Trigonal MgZn7S2O6 from first principles

MgZn7S2O6 was modelled from MgZn7O8 (P3m1) by replacing 25% of the O by S in an ordered pattern.

Our DFT code relaxed the cell in r2SCAN, with our DFT code's soft PAW datasets, plane waves to 500 eV, Gaussian smearing of 0.02 eV. That geometry also served for the hybrid HSE06 (VASP). A copy was also relaxed with PBEsol (our DFT code).

Computing times, on virtual CPUs of a shared AMD EPYC server
Method | k-points | One run
r2SCAN (our DFT code) | 5×5×5 | 74 s on 1 CPU
PBEsol (our DFT code) | 5×5×5 | 44 s on 1 CPU
r2SCAN+D4 (our DFT code) | 5×5×5 | 47 s on 1 CPU
DD-RSH-CAM (our DFT code) | 3×3×3 | 2.3 min on 1 CPU
HSE06 (VASP) | 3×3×3 | not given
One run is the wall time to compute the 16-atom cell from scratch, at fixed geometry with those k-points, plus any analysis of its bands, orbitals and charges, which differs between methods. One run of DD-RSH-CAM (our DFT code) leaves out the run for its permittivity.

The formation energy's elemental references include the S8 molecule.

Property | Method and value
Band gap (eV) | r2SCAN gives 1.79, HSE06 gives 2.79, PBEsol gives 1.22
Formation energy (eV/atom) | r2SCAN gives −1.563, PBEsol gives −1.400
Volume per atom (Å³) | r2SCAN gives 13.52, PBEsol gives 13.44
Mean static permittivity | r2SCAN gives 9.2
Bulk modulus (GPa) | PBEsol gives 117

In r2SCAN the gap is direct; the valence edge is mainly O p and S p. The hybrid DD-RSH-CAM in our DFT code disagrees on the band gap, giving 3.96 eV.

At 0 K, r2SCAN finds no imaginary vibration at the zone centre. Its r2SCAN energy of mixing from MgZn7O8 and MgZn7S8 in the P3m1 structure is +46 meV/atom.

The crystal is trigonal (P3m1). Its primitive cell in extended XYZ format, in Å:
16
Lattice="-3.3872 5.8669 0 -3.3872 -5.8669 0 0 0 5.4425" pbc="T T T"
S 0 0 2.094
S -3.387 -1.956 4.772
O -3.387 0.056 2.075
O -1.742 2.905 2.075
O -5.032 2.905 2.075
O -3.387 3.845 4.803
O -5.024 1.011 4.803
O -1.751 1.011 4.803
Mg 0 0 5.048
Zn -3.387 -1.956 2.448
Zn -3.387 0.185 0.099
Zn -1.854 2.841 0.099
Zn -4.92 2.841 0.099
Zn -3.387 3.717 2.825
Zn -4.913 1.075 2.825
Zn -1.862 1.075 2.825